Computed properties of Sn2Ge3Se2Te3 (Imm2)

The starting structure is that of GeTe (Fm-3m), with 2/5 of the Ge replaced by Sn and 2/5 of the Te replaced by Se in one ordered arrangement.

How was it computed?
The geometry is from r2SCAN (our DFT code, 500 eV cutoff) under symmetry constraints. Values from the hybrid HSE06 (our DFT code) and PBEsol (our DFT code) follow a separate relaxation.

Computing times, on virtual CPUs of a shared AMD EPYC server
Method | k-points | One run
r2SCAN (our DFT code) | 6×6×6 | 2.4 min on 1 CPU
r2SCAN (GPAW) | 6×6×6 | not given
PBEsol (our DFT code) | 6×6×6 | 1.7 min on 1 CPU
r2SCANh (our DFT code) | 4×4×4 | 1.8 min on 4 CPUs
HSE06 (our DFT code) | 4×4×4 | 1.8 min on 4 CPUs
One run is the wall time to compute the 10-atom cell from scratch, at fixed geometry with those k-points, plus any analysis of its bands, orbitals and charges, which differs between methods. Semilocal runs correct the energies, forces and stresses of HSE06 (our DFT code) for a coarse k-mesh, and a single run's time leaves them out.

A machine-learned potential finds that this structure, once disturbed, distorts and gains at least 9 meV per atom. Spin-orbit coupling is left out of the properties listed below, though the crystal holds Te. The HSE06 k-mesh is coarse, which can put its gap about 0.1 eV off.

What does the calculation predict?
Property | r2SCAN | HSE06 | PBEsol
Band gap (eV) | 0.09 | 0.18 | 0.00
Formation energy (eV/atom) | −0.145 | −0.155 | −0.200
Volume per atom (Å³) | 28.27 | 27.91 | 26.49
Highest TO phonon at Γ (cm⁻¹) | n/a | n/a | 168

What is known of its stability?
The polar vibrations of monochalcogenides of Ge, Sn or Pb are sensitive to the pseudopotential, the basis and, with a narrow gap or none, the k-mesh. Under one functional, two programs can differ on them by tens of cm⁻¹, and even on whether the cell is stable, so a difference between methods needn't come from the functional. At 0 K, PBEsol finds it unstable, with imaginary vibration at the zone centre (down to 89i cm⁻¹).

Where are the atoms?
The crystal is orthorhombic (Imm2). Its primitive cell in JSON:
{"lattice_angstrom": [[0.0, 0.0, -4.1608], [0.0, 6.0488, 0.0], [11.2345, -3.0244, 2.0804]], "species": ["Ge", "Ge", "Ge", "Se", "Se", "Sn", "Sn", "Te", "Te", "Te"], "fractional": [[0.5968, 0.5968, 0.1937], [0.1962, 0.1962, 0.3924], [0.3838, 0.3838, 0.7677], [0.2033, 0.7033, 0.4065], [0.8112, 0.3112, 0.6224], [0.9942, 0.9942, 0.9883], [0.7859, 0.7859, 0.5719], [0.0127, 0.5127, 0.0254], [0.6142, 0.1142, 0.2285], [0.4016, 0.9016, 0.8032]]}